Relaxed structures: LaZrNi2Ge2

In LaZrNi2Ge2, every Ni atom was replaced by Co, Pd or Pt. Each began in the structure of LaZrNi2Ge2, and the atoms and the lattice relaxed within its symmetry.

LaZrNi2Ge2 (P-3m1), relaxed in PBEsol (VASP):
{"group": "P-3m1", "cell": {"a": 4.169, "c": 7.133}, "sites": [["Ge", "2d", "1/3", "2/3", 0.7122], ["La", "1a", 0, 0, 0], ["Ni", "2d", "1/3", "2/3", 0.3238], ["Zr", "1b", 0, 0, 0.5]]}

LaZrNi2Ge2 (P-3m1), relaxed in vdW-DF2 (VASP):
{"group": "P-3m1", "cell": {"a": 4.305, "c": 7.477}, "sites": [["Ge", "2d", "1/3", "2/3", 0.7186], ["La", "1a", 0, 0, 0], ["Ni", "2d", "1/3", "2/3", 0.3242], ["Zr", "1b", 0, 0, 0.5]]}

LaZrCo2Ge2 (P-3m1), relaxed in PBEsol (VASP):
{"group": "P-3m1", "cell": {"a": 4.187, "c": 7.049}, "sites": [["Co", "2d", "1/3", "2/3", 0.3723], ["Ge", "2d", "1/3", "2/3", 0.7233], ["La", "1a", 0, 0, 0], ["Zr", "1b", 0, 0, 0.5]]}

LaZrCo2Ge2 (P-3m1), relaxed in vdW-DF2 (VASP):
{"group": "P-3m1", "cell": {"a": 4.341, "c": 7.34}, "sites": [["Co", "2d", "1/3", "2/3", 0.379], ["Ge", "2d", "1/3", "2/3", 0.7272], ["La", "1a", 0, 0, 0], ["Zr", "1b", 0, 0, 0.5]]}

LaZrPd2Ge2 (P-3m1), relaxed in PBEsol (VASP):
{"group": "P-3m1", "cell": {"a": 4.37, "c": 7.097}, "sites": [["Ge", "2d", "1/3", "2/3", 0.7179], ["La", "1a", 0, 0, 0], ["Pd", "2d", "1/3", "2/3", 0.3167], ["Zr", "1b", 0, 0, 0.5]]}

LaZrPd2Ge2 (P-3m1), relaxed in vdW-DF2 (VASP):
{"group": "P-3m1", "cell": {"a": 4.532, "c": 7.433}, "sites": [["Ge", "2d", "1/3", "2/3", 0.7266], ["La", "1a", 0, 0, 0], ["Pd", "2d", "1/3", "2/3", 0.3184], ["Zr", "1b", 0, 0, 0.5]]}

LaZrPt2Ge2 (P-3m1), unstable to distortion according to a learned potential, relaxed in vdW-DF2 (VASP):
{"group": "P-3m1", "cell": {"a": 4.512, "c": 7.543}, "sites": [["Ge", "2d", "1/3", "2/3", 0.7304], ["La", "1a", 0, 0, 0], ["Pt", "2d", "1/3", "2/3", 0.3126], ["Zr", "1b", 0, 0, 0.5]]}

LaZrPt2Ge2 (P-3m1), held on the lattice of LaZrNi2Ge2, relaxed in r2SCAN (VASP):
{"group": "P-3m1", "cell": {"a": 4.188, "c": 7.254}, "sites": [["Ge", "2d", "1/3", "2/3", 0.726], ["La", "1a", 0, 0, 0], ["Pt", "2d", "1/3", "2/3", 0.3034], ["Zr", "1b", 0, 0, 0.5]]}

LaZrPt2Ge2 (P-3m1), held on the lattice of LaZrNi2Ge2, relaxed in PBEsol (VASP):
{"group": "P-3m1", "cell": {"a": 4.169, "c": 7.133}, "sites": [["Ge", "2d", "1/3", "2/3", 0.7262], ["La", "1a", 0, 0, 0], ["Pt", "2d", "1/3", "2/3", 0.3028], ["Zr", "1b", 0, 0, 0.5]]}

LaZrPt2Ge2 (P-3m1), held on the lattice of LaZrNi2Ge2, relaxed in vdW-DF2 (VASP):
{"group": "P-3m1", "cell": {"a": 4.304, "c": 7.48}, "sites": [["Ge", "2d", "1/3", "2/3", 0.7415], ["La", "1a", 0, 0, 0], ["Pt", "2d", "1/3", "2/3", 0.3085], ["Zr", "1b", 0, 0, 0.5]]}
